Relaxed structures: MgCO3

In MgCO3, every Mg atom was replaced by Ca, Zn or Cd. Each began in the structure of MgCO3, and the atoms and the lattice relaxed within its symmetry.

CdCO3 (R-3c), held on the lattice of MgCO3, relaxed in PBE (VASP):
{"group": "R-3c", "cell": {"a": 4.685, "c": 15.175}, "sites": [["C", "6a", 0, 0, 0.25], ["Cd", "6b", 0, 0, 0], ["O", "18e", 0, 0.2712, 0.25]]}
